Crystal record: Ag3Cu2 (I4/mmm)

The starting structure is a calculated one from the Open Quantum Materials Database.

We optimised the atoms and lattice with plane-wave r2SCAN in our DFT code, keeping the symmetry. We then ran the hybrid HSE12s (our DFT code) on the result. For comparison we relaxed it with PBEsol (our DFT code) and the machine-learned potential MACE-MPA-0.

Computing times, on virtual CPUs of a shared AMD EPYC server
Method | k-points | One run
r2SCAN (our DFT code) | 14×14×14 | 98 s on 1 CPU
r2SCAN (VASP) | 14×14×14 | not given
PBEsol (our DFT code) | 14×14×14 | 62 s on 1 CPU
r2SCAN+D4 (our DFT code) | 14×14×14 | 55 s on 1 CPU
HSE06 (our DFT code) | 13×13×13 | 37 s on 16 CPUs
HSE12s (our DFT code) | 13×13×13 | 40 s on 16 CPUs
MACE-MPA-0 | n/a | under 1 s on 1 CPU
One run is the wall time to compute the 5-atom cell from scratch, at fixed geometry with those k-points, plus any analysis of its bands, orbitals and charges, which differs between methods.

HSE12s tends to make a metal's bands too wide and its moments too large, so a GGA is often nearer to measurement. HSE12s is a refit of the screened hybrid HSE06, with more exact exchange of half the range. The density of states is a broadened average over interpolated bands, and can be 20% or more from the value at the Fermi level itself.

The crystal is tetragonal (I4/mmm). Its primitive cell in extended XYZ format, in Å:
5
Lattice="-2.8375 0 0 0 2.8375 0 1.4187 -1.4187 -9.2836" pbc="T T T"
Cu -1.419 1.419 -5.36
Cu 0 0 -3.924
Ag 0 0 0
Ag -1.419 1.419 -2.122
Ag 0 0 -7.162

Property | Method and value
Formation energy (eV/atom) | r2SCAN gives 0.063, PBEsol gives 0.053, MACE-MPA-0 gives 0.052
Volume per atom (Å³) | r2SCAN gives 14.95, PBEsol gives 14.54, MACE-MPA-0 gives 15.64
Bulk modulus (GPa) | PBEsol gives 134, MACE-MPA-0 gives 94
Density of states at E_F (states/eV per atom) | r2SCAN gives 0.28, PBEsol gives 0.29, HSE12s gives 0.22
Shear modulus (GPa) | PBEsol gives 39, MACE-MPA-0 gives 28
Debye temperature from elasticity (K) | PBEsol gives 266, MACE-MPA-0 gives 231
Highest phonon at Γ (cm⁻¹) | PBEsol gives 221, MACE-MPA-0 gives 190

It has no band gap in r2SCAN. It has none in HSE06 or HSE12s either.

A sample of this composition has been made, with a cell that fits Fm-3m (Klement, 1962).

At 0 K, PBEsol finds no imaginary vibration at the zone centre. In r2SCAN it is unstable against its elements.